Relaxed structures: Cd2Hg2S3Se

Films of Cd2Hg2S3Se with (11-20) faces were cut to different thicknesses. Each has the bulk's composition, and bare surfaces. Indices refer to the conventional cell of the ordered crystal (P3m1). The in-plane lattice was held at the bulk's, and all atoms relaxed.

The (11-20) surface of Cd2Hg2S3Se (P3m1), 4.3 Å film, relaxed in PBE:
16
Lattice="13.9127 0 0 0 7.386 0 0 0 15.1322" pbc="T T F"
Se 0.968 3.752 6.182
S 7.963 3.805 6.365
S 4.498 5.986 6.373
S 11.411 6.155 6.423
Hg 3.361 3.858 7.235
Cd 10.291 4.072 7.201
Cd 13.745 5.849 7.25
Hg 6.836 5.915 7.255
Hg 3.361 0.165 7.897
Cd 10.291 0.379 7.931
Hg 6.836 2.222 7.877
Cd 13.745 2.156 7.882
S 11.411 2.461 8.709
S 7.963 0.112 8.767
S 4.498 2.293 8.759
Se 0.968 0.059 8.95

The (11-20) surface of Cd2Hg2S3Se (P3m1), 6.4 Å film, relaxed in PBE:
24
Lattice="13.9127 0 0 0 7.386 0 0 0 17.2643" pbc="T T F"
Se 0.849 3.505 6.278
S 7.953 3.444 6.409
S 11.279 6.284 6.439
S 4.493 6.394 6.43
Hg 6.748 5.518 6.834
Cd 10.287 4.081 6.929
Hg 3.211 4.315 6.851
Cd 13.653 5.789 6.89
Cd 10.471 0.011 8.632
Hg 3.905 0.265 8.632
Hg 7.16 2.283 8.632
Cd 0.074 2.446 8.632
S 11.362 2.486 8.632
S 4.481 2.73 8.632
S 7.883 7.203 8.632
Se 1.027 7.322 8.632
Cd 10.287 4.081 10.335
Hg 3.211 4.315 10.413
Hg 6.748 5.518 10.431
Cd 13.653 5.789 10.374
S 11.279 6.284 10.825
S 4.493 6.394 10.834
S 7.953 3.444 10.855
Se 0.849 3.505 10.986

The (11-20) surface of Cd2Hg2S3Se (P3m1), 8.5 Å film, relaxed in PBE:
32
Lattice="13.9127 0 0 0 7.386 0 0 0 19.3965" pbc="T T F"
Se 0.847 3.547 6.196
S 7.91 3.601 6.362
S 11.27 6.224 6.428
S 4.474 6.256 6.43
Hg 3.238 4.159 6.955
Cd 13.638 5.763 6.975
Cd 10.239 4.066 7.075
Hg 6.821 5.716 7.067
Hg 7.034 2.361 8.4
Cd 10.484 0.032 8.516
Hg 3.693 0.09 8.522
Cd 0.001 2.467 8.472
S 4.433 2.558 8.638
S 11.324 2.479 8.706
S 7.898 7.339 8.732
Se 0.933 7.355 8.68
S 7.898 3.645 10.665
Se 0.933 3.662 10.717
S 11.324 6.172 10.691
S 4.433 6.252 10.759
Cd 10.484 3.725 10.881
Hg 3.693 3.783 10.874
Cd 0.001 6.16 10.925
Hg 7.034 6.054 10.996
Cd 10.239 0.373 12.322
Hg 6.821 2.023 12.329
Hg 3.238 0.466 12.442
Cd 13.638 2.07 12.421
S 11.27 2.531 12.969
S 4.474 2.563 12.967
S 7.91 7.294 13.035
Se 0.847 7.24 13.201

The (11-20) surface of Cd2Hg2S3Se (P3m1), 10.7 Å film, relaxed in PBE:
40
Lattice="13.9127 0 0 0 7.386 0 0 0 21.5286" pbc="T T F"
Se 0.708 3.577 6.212
S 7.966 3.275 6.429
S 4.542 6.459 6.441
Hg 2.872 4.752 6.539
S 11.152 6.302 6.467
Hg 6.492 5.106 6.631
Cd 13.493 5.833 6.995
Cd 10.196 4.123 7.084
S 4.473 2.63 8.501
S 7.861 7.187 8.519
Cd 10.409 0.06 8.649
Cd 0.053 2.458 8.604
S 11.36 2.486 8.646
Se 1.031 7.368 8.556
Hg 7.08 2.221 8.743
Hg 3.931 0.222 8.864
Hg 3.744 3.503 10.764
S 7.956 3.605 10.764
Se 0.966 3.718 10.764
Cd 10.547 3.713 10.764
S 4.537 6.101 10.764
Cd 0.013 6.248 10.764
Hg 7.296 6.204 10.764
S 11.329 6.205 10.764
Hg 3.931 0.222 12.665
Hg 7.08 2.221 12.786
Cd 10.409 0.06 12.88
Cd 0.053 2.458 12.925
S 11.36 2.486 12.882
S 4.473 2.63 13.027
S 7.861 7.187 13.01
Se 1.031 7.368 12.972
Cd 10.196 4.123 14.445
Cd 13.493 5.833 14.533
Hg 6.492 5.106 14.898
Hg 2.872 4.752 14.99
S 7.966 3.275 15.1
S 11.152 6.302 15.062
S 4.542 6.459 15.088
Se 0.708 3.577 15.317
